Magnetic moments of LiSr2Co3O6 (Fmmm)

The starting structure is that of LiBa2Cu3O6 (Fmmm), with Cu replaced by Co, and Ba replaced by Sr.

Method
VASP relaxed the atoms and the lattice in PBE+U, with PBE PAW potentials (Li_sv, O, Co, Sr_sv), a 520 eV cutoff, Gaussian smearing of 0.05 eV, U = 3.32 eV on Co d and 4×4×4 k-points along the computed cell's own vectors. r2SCAN was run once at that geometry, with no U, from the same starting spins. The spins are collinear and spin–orbit coupling is left out, so no moment has an orbital part. An atom's moment is the part within a sphere round it, so the atoms' moments needn't add up to the cell's. In a test, such moments on V to Ni lay typically 0.2 to 0.4 μB from measured ordered moments. In a test, a search of spin orders like the one below ended with antiparallel spins for three in four known antiferromagnets, and with parallel ones for seven in eight ferromagnets.

Computing times, on virtual CPUs of a shared Intel Xeon server
Method | k-points | Work | Runs | Total CPU time
PBE+U (VASP) | 4×4×4 | 1 cell of 24 atoms, relaxed | 22 | 29 h
r2SCAN (VASP) | 4×4×4 | 1 cell of 24 atoms, fixed geometry | 1 | 2.7 h
A total includes any relaxation, mostly from another method's geometry, and further runs for band edges, spin states, other properties or references, whose cells and meshes can differ.

The PBE+U formation energy is against the pure elements, each relaxed by the same method but with no U on Co. It includes the fitted corrections of Wang et al. (2021) that the Materials Project uses: −0.687 eV for each O and −1.638 eV for each Co. In a test on known compounds, such values lay typically 0.05 eV per atom from measured enthalpies, and over 0.18 in one case of ten. It doesn't show whether the crystal is stable against other compounds.

Structure
The crystal is orthorhombic (Fmmm). Its 24-atom cell in JSON:
{"lattice_angstrom": [[0.0, 5.4789, 6.8046], [4.0439, 0.0, 6.8046], [4.0439, 5.4789, 0.0]], "species": ["Li", "Li", "O", "O", "O", "O", "O", "O", "O", "O", "O", "O", "O", "O", "Co", "Co", "Co", "Co", "Co", "Co", "Sr", "Sr", "Sr", "Sr"], "fractional": [[0.6723, 0.6723, 0.3277], [0.3277, 0.3277, 0.6723], [0.9022, 0.2986, 0.3265], [0.4727, 0.3265, 0.2986], [0.6735, 0.5273, 0.0978], [0.7014, 0.0978, 0.5273], [0.0978, 0.7014, 0.6735], [0.5273, 0.6735, 0.7014], [0.9282, 0.6976, 0.3024], [0.0718, 0.3024, 0.6976], [0.3265, 0.4727, 0.9022], [0.2986, 0.9022, 0.4727], [0.6976, 0.9282, 0.0718], [0.3024, 0.0718, 0.9282], [0.9894, 0.3072, 0.0106], [0.6928, 0.0106, 0.3072], [0.0106, 0.6928, 0.9894], [0.3072, 0.9894, 0.6928], [0.6791, 0.3209, 0.3209], [0.3209, 0.6791, 0.6791], [0.75, 0.75, 0.75], [0.25, 0.25, 0.25], [0.2351, 0.7649, 0.2351], [0.7649, 0.2351, 0.7649]]}

Spin moments in μB, in the same order of atoms:
PBE+U: 0.00 0.00 0.00 0.00 0.00 0.00 0.00 0.00 0.00 0.00 0.00 0.00 0.00 0.00 1.14 1.14 −1.14 −1.14 1.56 −1.56 0.00 0.00 0.00 0.00
r2SCAN: 0.00 0.00 −0.01 −0.01 −0.01 −0.01 0.02 0.02 −0.01 −0.01 0.02 0.02 −0.01 −0.01 −1.40 −1.40 1.18 1.18 0.30 1.25 0.00 0.00 0.00 0.00

Results
Property | Method and value
Net spin moment of the 24-atom cell | PBE+U gives 0.00 μB, r2SCAN gives 1.16 μB
Formation energy | PBE+U gives −1.977 eV/atom
Volume | PBE+U gives 12.56 Å³ per atom

In PBE+U the state given has antiparallel spins that cancel, and a gap at the computed k-points. Its spins started with sizes of 0.6 μB on Co. The crystal was first relaxed from a start with parallel spins, and two other patterns of signs were then tried at that geometry. The lower lay 3 meV per atom of Co below the first state, so it was relaxed in its turn and is the one given. The first had parallel spins, with a net moment of 8.00 μB for this cell. So small a difference leaves the true order open. The same was done from high starting moments on Co, which ended 34 meV per atom higher, with up to 2.6 μB on Co. The relaxation kept the symmetry of the atoms and their starting spins. Any distortions of under 0.02 Å were then averaged out. r2SCAN reached another spin state than PBE+U did.